Relaxed structures: AlB3N2P2

In AlB3N2P2 at 1 GPa, every P atom was replaced by As or Sb. Each began in the structure of AlB3N2P2, and the atoms and the lattice relaxed at 1 GPa within its symmetry.

AlB3N2P2 (P3m1), at 1 GPa, relaxed in PBE (VASP):
{"group": "P3m1", "cell": {"a": 2.72, "c": 12.51}, "sites": [["Al", "1b", "1/3", "2/3", 0.6694], ["B", "1b", "1/3", "2/3", 0.2292], ["B", "1c", "2/3", "1/3", 0.0639], ["B", "1c", "2/3", "1/3", 0.4711], ["N", "1b", "1/3", "2/3", 0.1049], ["N", "1b", "1/3", "2/3", 0.5033], ["P", "1c", "2/3", "1/3", 0.3056], ["P", "1c", "2/3", "1/3", 0.9027]]}

AlB3N2As2 (P3m1), at 1 GPa, relaxed in PBE (VASP):
{"group": "P3m1", "cell": {"a": 2.738, "c": 14.15}, "sites": [["Al", "1b", "1/3", "2/3", 0.6937], ["As", "1c", "2/3", "1/3", 0.2784], ["As", "1c", "2/3", "1/3", 0.894], ["B", "1b", "1/3", "2/3", 0.1894], ["B", "1c", "2/3", "1/3", 0.0463], ["B", "1c", "2/3", "1/3", 0.5355], ["N", "1b", "1/3", "2/3", 0.0813], ["N", "1b", "1/3", "2/3", 0.5315]]}

AlB3N2Sb2 (P3m1), at 1 GPa, relaxed in PBE (VASP):
{"group": "P3m1", "cell": {"a": 2.858, "c": 14.713}, "sites": [["Al", "1b", "1/3", "2/3", 0.6816], ["B", "1b", "1/3", "2/3", 0.1821], ["B", "1c", "2/3", "1/3", 0.0463], ["B", "1c", "2/3", "1/3", 0.5409], ["N", "1b", "1/3", "2/3", 0.0804], ["N", "1b", "1/3", "2/3", 0.5332], ["Sb", "1c", "2/3", "1/3", 0.2996], ["Sb", "1c", "2/3", "1/3", 0.8858]]}
